Relaxed structures: U2N3

In U2N3, one N atom in 18 (4-fold site) was replaced by P or S. All runs used one cell of 30 atoms, in which the atoms and the lattice relaxed.

U2N3 (P-3m1), spin-polarized, relaxed in PBEsol:
{"group": "P-3m1", "cell": {"a": 3.659, "c": 5.668}, "sites": [["N", "1a", 0, 0, 0], ["N", "2d", "1/3", "2/3", 0.358], ["U", "2d", "1/3", "2/3", 0.7593]]}

U2N3 (P-3m1), spin-polarized, relaxed in LDA:
{"group": "P-3m1", "cell": {"a": 3.636, "c": 5.63}, "sites": [["N", "1a", 0, 0, 0], ["N", "2d", "1/3", "2/3", 0.6405], ["U", "2d", "1/3", "2/3", 0.2403]]}

U2N3 (P-3m1), spin-polarized, relaxed in r2SCAN:
{"group": "P-3m1", "cell": {"a": 3.713, "c": 5.745}, "sites": [["N", "1a", 0, 0, 0], ["N", "2d", "1/3", "2/3", 0.3521], ["U", "2d", "1/3", "2/3", 0.7587]]}

P substituting for N (4-fold site) in U2N3 (P-3m1), 1 in 18, spin-polarized, relaxed in PBEsol:
{"group": "P31m", "cell": {"a": 6.429, "c": 11.324}, "sites": [["N", "1a", 0, 0, 0.178], ["N", "2b", "1/3", "2/3", 0.1783], ["N", "2b", "1/3", "2/3", 0.6825], ["N", "3c", 0, 0.3338, 0.0016], ["N", "3c", 0, 0.3453, 0.4949], ["N", "3c", 0, 0.6629, 0.8247], ["N", "3c", 0, 0.6689, 0.3202], ["P", "1a", 0, 0, 0.6656], ["U", "1a", 0, 0, 0.3857], ["U", "1a", 0, 0, 0.8919], ["U", "2b", "1/3", "2/3", 0.3748], ["U", "2b", "1/3", "2/3", 0.8834], ["U", "3c", 0, 0.6275, 0.6169], ["U", "3c", 0, 0.6681, 0.122]]}

P substituting for N (4-fold site) in U2N3 (P-3m1), 1 in 18, spin-polarized, relaxed in LDA:
{"group": "P31m", "cell": {"a": 6.386, "c": 11.247}, "sites": [["N", "1a", 0, 0, 0.1789], ["N", "2b", "1/3", "2/3", 0.179], ["N", "2b", "1/3", "2/3", 0.6845], ["N", "3c", 0, 0.3333, 0.0018], ["N", "3c", 0, 0.3439, 0.4944], ["N", "3c", 0, 0.6633, 0.824], ["N", "3c", 0, 0.6686, 0.3194], ["P", "1a", 0, 0, 0.6646], ["U", "1a", 0, 0, 0.3861], ["U", "1a", 0, 0, 0.8911], ["U", "2b", "1/3", "2/3", 0.3754], ["U", "2b", "1/3", "2/3", 0.8837], ["U", "3c", 0, 0.6269, 0.6167], ["U", "3c", 0, 0.6682, 0.1218]]}

P substituting for N (4-fold site) in U2N3 (P-3m1), 1 in 18, spin-polarized, relaxed in r2SCAN:
{"group": "P31m", "cell": {"a": 6.536, "c": 11.503}, "sites": [["N", "1a", 0, 0, 0.1741], ["N", "2b", "1/3", "2/3", 0.1745], ["N", "2b", "1/3", "2/3", 0.6785], ["N", "3c", 0, 0.3303, 0.0011], ["N", "3c", 0, 0.353, 0.4968], ["N", "3c", 0, 0.6606, 0.8278], ["N", "3c", 0, 0.6706, 0.3227], ["P", "1a", 0, 0, 0.6666], ["U", "1a", 0, 0, 0.3835], ["U", "1a", 0, 0, 0.8916], ["U", "2b", "1/3", "2/3", 0.3736], ["U", "2b", "1/3", "2/3", 0.8836], ["U", "3c", 0, 0.6265, 0.6178], ["U", "3c", 0, 0.6687, 0.1218]]}

S substituting for N (4-fold site) in U2N3 (P-3m1), 1 in 18, spin-polarized, relaxed in PBEsol:
{"group": "P31m", "cell": {"a": 6.423, "c": 11.354}, "sites": [["N", "1a", 0, 0, 0.1777], ["N", "2b", "1/3", "2/3", 0.1786], ["N", "2b", "1/3", "2/3", 0.681], ["N", "3c", 0, 0.3345, 0.0017], ["N", "3c", 0, 0.34, 0.4955], ["N", "3c", 0, 0.6632, 0.8247], ["N", "3c", 0, 0.668, 0.3201], ["S", "1a", 0, 0, 0.6703], ["U", "1a", 0, 0, 0.3836], ["U", "1a", 0, 0, 0.8943], ["U", "2b", "1/3", "2/3", 0.3748], ["U", "2b", "1/3", "2/3", 0.8826], ["U", "3c", 0, 0.6301, 0.6159], ["U", "3c", 0, 0.6671, 0.122]]}

S substituting for N (4-fold site) in U2N3 (P-3m1), 1 in 18, spin-polarized, relaxed in LDA:
{"group": "P31m", "cell": {"a": 6.377, "c": 11.272}, "sites": [["N", "1a", 0, 0, 0.1787], ["N", "2b", "1/3", "2/3", 0.1793], ["N", "2b", "1/3", "2/3", 0.6842], ["N", "3c", 0, 0.3342, 0.0019], ["N", "3c", 0, 0.3402, 0.4945], ["N", "3c", 0, 0.6638, 0.8238], ["N", "3c", 0, 0.6679, 0.3189], ["S", "1a", 0, 0, 0.6679], ["U", "1a", 0, 0, 0.3841], ["U", "1a", 0, 0, 0.8928], ["U", "2b", "1/3", "2/3", 0.3757], ["U", "2b", "1/3", "2/3", 0.8832], ["U", "3c", 0, 0.6287, 0.6164], ["U", "3c", 0, 0.6673, 0.1218]]}

S substituting for N (4-fold site) in U2N3 (P-3m1), 1 in 18, spin-polarized, relaxed in r2SCAN:
{"group": "P31m", "cell": {"a": 6.539, "c": 11.524}, "sites": [["N", "1a", 0, 0, 0.1741], ["N", "2b", "1/3", "2/3", 0.1746], ["N", "2b", "1/3", "2/3", 0.6775], ["N", "3c", 0, 0.3297, 0.0011], ["N", "3c", 0, 0.3488, 0.4979], ["N", "3c", 0, 0.6606, 0.8275], ["N", "3c", 0, 0.6699, 0.3228], ["S", "1a", 0, 0, 0.6688], ["U", "1a", 0, 0, 0.3812], ["U", "1a", 0, 0, 0.894], ["U", "2b", "1/3", "2/3", 0.3733], ["U", "2b", "1/3", "2/3", 0.8831], ["U", "3c", 0, 0.6261, 0.6171], ["U", "3c", 0, 0.6679, 0.1219]]}
